Relaxed structures: YTa2Ge2

In YTa2Ge2, a fraction x of the Ta atoms was replaced by Nb. Every composition used one cell of 10 atoms with 4 of these sites, and the atoms and the lattice relaxed.

Y2Ta3NbGe4 (C222), relaxed in PBEsol (GPAW) (doubtful: it relaxed to a cell whose proportions differ from the given one's by over 8%):
{"group": "C222", "cell": {"a": 5.645, "b": 11.936, "c": 5.644}, "sites": [["Ge", "8l", 0.25, 0.3528, 0.25], ["Nb", "2b", 0, 0.5, 0], ["Ta", "2a", 0, 0, 0], ["Ta", "2c", 0, 0.5, 0.5], ["Ta", "2d", 0, 0, 0.5], ["Y", "4k", 0.25, 0.25, 0.7498]]}

YTaNbGe2 (F222), relaxed in r2SCAN (VASP):
{"group": "F222", "cell": {"a": 5.697, "b": 5.697, "c": 11.979}, "sites": [["Ge", "8g", 0, 0, 0.3971], ["Nb", "4d", 0.25, 0.25, 0.75], ["Ta", "4c", 0.25, 0.25, 0.25], ["Y", "4a", 0, 0, 0]]}

YTaNbGe2 (F222), relaxed in PBEsol (GPAW) (doubtful: it relaxed to a cell whose proportions differ from the given one's by over 8%):
{"group": "F222", "cell": {"a": 5.641, "b": 5.643, "c": 11.94}, "sites": [["Ge", "8g", 0, 0, 0.3972], ["Nb", "4d", 0.25, 0.25, 0.75], ["Ta", "4c", 0.25, 0.25, 0.25], ["Y", "4a", 0, 0, 0]]}

YNb2Ge2 (Fmmm), relaxed in r2SCAN (VASP):
{"group": "Fmmm", "cell": {"a": 5.702, "b": 5.703, "c": 11.995}, "sites": [["Ge", "8i", 0, 0, 0.3971], ["Nb", "8f", 0.25, 0.25, 0.25], ["Y", "4a", 0, 0, 0]]}

YNb2Ge2 (Fmmm), relaxed in PBEsol (GPAW) (doubtful: it relaxed to a cell whose proportions differ from the given one's by over 8%):
{"group": "Fmmm", "cell": {"a": 5.636, "b": 5.638, "c": 11.953}, "sites": [["Ge", "8i", 0, 0, 0.3972], ["Nb", "8f", 0.25, 0.25, 0.25], ["Y", "4a", 0, 0, 0]]}
